C5H8Se3 (C2/c)

This crystal was derived from C5H8O3 (C2/c) by replacing O by Se.

Structure relaxed by HSE06+D3 in the program VASP. Relaxed separately: r2SCAN+D3(BJ) (our DFT code).

Computing times, on virtual CPUs of a shared AMD EPYC server
Method | k-points | One run
HSE06+D3 (VASP) | 2×2×2 | not given
r2SCAN+D3(BJ) (our DFT code) | 3×3×3 | 50 s on 1 CPU
TASK (VASP) | 3×3×3 | not given
DD-r2SCANH (VASP) | 2×2×2 | not given
One run is the wall time to compute the 32-atom cell from scratch, at fixed geometry with those k-points, plus any analysis of its bands, orbitals and charges, which differs between methods. One run of DD-r2SCANH (VASP) leaves out the run for its permittivity. Semilocal runs correct the energies, forces and stresses of HSE06+D3 (VASP) for a coarse k-mesh, and a single run's time leaves them out.

An atom moved by 1.0 Å as the cell relaxed, so its bonds may not be those that it was built with. The cell's proportions changed by 31% as it relaxed. The formation energy's elemental references include diamond-cubic C. HSE06+D3 (VASP): In tests on layered crystals, this functional mostly had a layer's own lattice within 1%, but put the layers 2 to 3% too far apart. The HSE06+D3 k-mesh is coarse, which can put its gap about 0.05 eV off.

{"space_group": "C2/c (No. 15)", "abc_angstrom": [11.797, 8.128, 9.48], "angles": [90, 107.76, 90], "sites": [["H", "8f", 0.2598, 0.3429, 0.239], ["H", "8f", 0.13, 0.0248, 0.6512], ["H", "8f", 0.1294, 0.2357, 0.6051], ["H", "8f", 0.4176, 0.4105, 0.1188], ["C", "4e", 0, 0.4839, 0.25], ["C", "8f", 0.1463, 0.1491, 0.6972], ["C", "8f", 0.4338, 0.3192, 0.2076], ["Se", "4e", 0, 0.2639, 0.25], ["Se", "8f", 0.3951, 0.1079, 0.1024]]}

At 0 K, rVV10 in our DFT code finds almost no stiffness against one strain.

Property | Method and value
Band gap (eV) | HSE06+D3 gives 2.67, r2SCAN+D3(BJ) gives 1.90
Formation energy (eV/atom) | r2SCAN+D3(BJ) gives −0.008
Volume per atom (Å³) | HSE06+D3 gives 13.53, r2SCAN+D3(BJ) gives 12.87
Harmonic-mean electron mass (m_e) | HSE06+D3 gives 2.048, r2SCAN+D3(BJ) gives 2.554

In HSE06+D3 the gap is indirect; the conduction edge is mainly C p and Se p. The hybrid DD-r2SCANH in the program VASP disagrees on the band gap, giving 3.95 eV.